Relaxed structures: LiGaS2

Films of LiGaS2 with (11-20) faces were cut to different thicknesses. Each has the bulk's composition, and bare surfaces. Indices refer to the conventional cell of the ordered crystal (R3m). The in-plane lattice was held at the bulk's, and all atoms relaxed.

The (11-20) surface of LiGaS2 (R3m), 3.6 Å film, relaxed in PBE (GPAW):
8
Lattice="6.8491 0.0056 0 -1.9047 5.9506 0 0 0 14.8016" pbc="T T F"
S 0.841 1.873 6.334
S 4.156 4.067 6.255
Li 1.887 3.937 7.153
Ga 5.857 2.948 7.397
Ga 4.905 5.924 7.405
Li 2.839 0.962 7.648
S 5.108 1.092 8.546
S -0.111 4.848 8.467

The (11-20) surface of LiGaS2 (R3m), 5.4 Å film, relaxed in PBE (GPAW):
12
Lattice="6.8491 0.0056 0 -1.9047 5.9506 0 0 0 16.6032" pbc="T T F"
S 1.002 1.887 6.034
S 4.279 4.267 6.271
Li 1.915 3.971 6.355
Ga -0.838 2.828 6.789
S 5.026 1.232 8.302
Li 2.028 1.348 8.302
S 0.128 4.656 8.302
Ga 4.627 5.322 8.302
Ga -0.838 2.828 9.815
Li 1.915 3.971 10.248
S 4.279 4.267 10.332
S 1.002 1.887 10.569

The (11-20) surface of LiGaS2 (R3m), 7.2 Å film, relaxed in PBE (GPAW):
16
Lattice="6.8491 0.0056 0 -1.9047 5.9506 0 0 0 18.4048" pbc="T T F"
S 4.177 4.066 5.704
S 0.827 1.869 5.788
Li 1.912 3.938 6.61
Ga 5.858 2.946 6.861
Ga 4.906 5.919 6.865
Li 2.806 0.988 7.089
S -0.078 4.85 7.902
S 5.073 1.075 7.968
S 4.121 4.05 10.437
S 0.874 1.875 10.503
Li 1.854 3.963 11.316
Ga 5.859 2.943 11.54
Ga 4.906 5.921 11.544
Li 2.864 0.963 11.795
S -0.125 4.845 12.617
S 5.129 1.091 12.701

The (11-20) surface of LiGaS2 (R3m), 9.0 Å film, relaxed in PBE (GPAW):
20
Lattice="6.8491 0.0056 0 -1.9047 5.9506 0 0 0 20.2064" pbc="T T F"
S 0.796 1.593 6.2
S 4.24 4.248 6.159
Li 1.926 3.75 6.406
Ga -0.885 2.939 6.928
Ga 4.91 5.733 7.842
S 0.282 4.715 8.014
Li 2.376 1.267 8.105
S 4.915 1.289 8.268
S 1.101 1.867 10.103
Ga 5.732 2.533 10.103
Li 1.699 4.18 10.103
S 4.354 4.47 10.103
S 4.915 1.289 11.938
Li 2.376 1.267 12.102
S 0.282 4.715 12.192
Ga 4.91 5.733 12.364
Ga -0.885 2.939 13.279
Li 1.926 3.75 13.8
S 0.796 1.593 14.007
S 4.24 4.248 14.047
